Relaxed structures: Ag3CuS2

Biaxial strain was applied to Ag3CuS2 in the (001) plane. Positive strain is tensile. The atoms and the rest of the lattice relaxed, so that the only stress is the imposed one.

Ag3CuS2 (I41/a), relaxed in r2SCAN (VASP):
{"group": "I4_1/a", "origin": 2, "cell": {"a": 9.201, "c": 10.899}, "sites": [["Ag", "8c", 0, 0, 0], ["Ag", "16f", 0.1429, 0.4953, 0.574], ["Cu", "8e", 0, 0.25, 0.4712], ["S", "16f", 0.0133, 0.0156, 0.7775]]}

Ag3CuS2 (I41/a), relaxed in PBEsol (VASP):
{"group": "I4_1/a", "origin": 2, "cell": {"a": 8.979, "c": 10.767}, "sites": [["Ag", "8c", 0, 0, 0], ["Ag", "16f", 0.1434, 0.497, 0.5796], ["Cu", "8e", 0, 0.25, 0.478], ["S", "16f", 0.0184, 0.0093, 0.7769]]}

Ag3CuS2 (I41/a), -1.6% biaxial strain in the (001) plane, relaxed in r2SCAN (VASP):
{"group": "I4_1/a", "origin": 2, "cell": {"a": 9.055, "c": 11.074}, "sites": [["Ag", "8c", 0, 0, 0], ["Ag", "16f", 0.1416, 0.4925, 0.58], ["Cu", "8e", 0, 0.25, 0.4718], ["S", "16f", 0.0149, 0.0118, 0.7794]]}

Ag3CuS2 (I41/a), -1.6% biaxial strain in the (001) plane, relaxed in PBEsol (VASP):
{"group": "I4_1/a", "origin": 2, "cell": {"a": 8.835, "c": 10.949}, "sites": [["Ag", "8c", 0, 0, 0], ["Ag", "16f", 0.1426, 0.494, 0.5855], ["Cu", "8e", 0, 0.25, 0.4797], ["S", "16f", 0.0199, 0.0052, 0.7789]]}

Ag3CuS2 (I41/a), -0.8% biaxial strain in the (001) plane, relaxed in r2SCAN (VASP):
{"group": "I4_1/a", "origin": 2, "cell": {"a": 9.129, "c": 10.984}, "sites": [["Ag", "8c", 0, 0, 0], ["Ag", "16f", 0.1423, 0.4939, 0.5767], ["Cu", "8e", 0, 0.25, 0.4713], ["S", "16f", 0.0139, 0.0137, 0.7785]]}

Ag3CuS2 (I41/a), -0.8% biaxial strain in the (001) plane, relaxed in PBEsol (VASP):
{"group": "I4_1/a", "origin": 2, "cell": {"a": 8.907, "c": 10.855}, "sites": [["Ag", "8c", 0, 0, 0], ["Ag", "16f", 0.1431, 0.4955, 0.5824], ["Cu", "8e", 0, 0.25, 0.4789], ["S", "16f", 0.019, 0.0072, 0.7779]]}

Ag3CuS2 (I41/a), +0.8% biaxial strain in the (001) plane, relaxed in r2SCAN (VASP):
{"group": "I4_1/a", "origin": 2, "cell": {"a": 9.276, "c": 10.813}, "sites": [["Ag", "8c", 0, 0, 0], ["Ag", "16f", 0.1433, 0.4965, 0.5712], ["Cu", "8e", 0, 0.25, 0.471], ["S", "16f", 0.0128, 0.0176, 0.7766]]}

Ag3CuS2 (I41/a), +0.8% biaxial strain in the (001) plane, relaxed in PBEsol (VASP):
{"group": "I4_1/a", "origin": 2, "cell": {"a": 9.051, "c": 10.684}, "sites": [["Ag", "8c", 0, 0, 0], ["Ag", "16f", 0.1436, 0.4981, 0.577], ["Cu", "8e", 0, 0.25, 0.4769], ["S", "16f", 0.0178, 0.0113, 0.7759]]}

Ag3CuS2 (I41/a), +1.6% biaxial strain in the (001) plane, relaxed in r2SCAN (VASP):
{"group": "I4_1/a", "origin": 2, "cell": {"a": 9.35, "c": 10.734}, "sites": [["Ag", "8c", 0, 0, 0], ["Ag", "16f", 0.1436, 0.4976, 0.5685], ["Cu", "8e", 0, 0.25, 0.4708], ["S", "16f", 0.0124, 0.0195, 0.7756]]}

Ag3CuS2 (I41/a), +1.6% biaxial strain in the (001) plane, relaxed in PBEsol (VASP):
{"group": "I4_1/a", "origin": 2, "cell": {"a": 9.122, "c": 10.599}, "sites": [["Ag", "8c", 0, 0, 0], ["Ag", "16f", 0.1438, 0.4995, 0.5744], ["Cu", "8e", 0, 0.25, 0.4763], ["S", "16f", 0.0175, 0.0134, 0.7748]]}

Ag3CuS2 (I41/a), +1.6% biaxial strain in the (001) plane, other dimensions held, relaxed in r2SCAN (VASP):
{"group": "I4_1/a", "origin": 2, "cell": {"a": 9.35, "c": 10.899}, "sites": [["Ag", "8c", 0, 0, 0], ["Ag", "16f", 0.1432, 0.4951, 0.5689], ["Cu", "8e", 0, 0.25, 0.4698], ["S", "16f", 0.01, 0.0197, 0.7775]]}

Ag3CuS2 (I41/a), +1.6% biaxial strain in the (001) plane, other dimensions held, relaxed in PBEsol (VASP):
{"group": "I4_1/a", "origin": 2, "cell": {"a": 9.122, "c": 10.767}, "sites": [["Ag", "8c", 0, 0, 0], ["Ag", "16f", 0.1436, 0.4965, 0.5746], ["Cu", "8e", 0, 0.25, 0.4741], ["S", "16f", 0.0148, 0.0136, 0.7767]]}
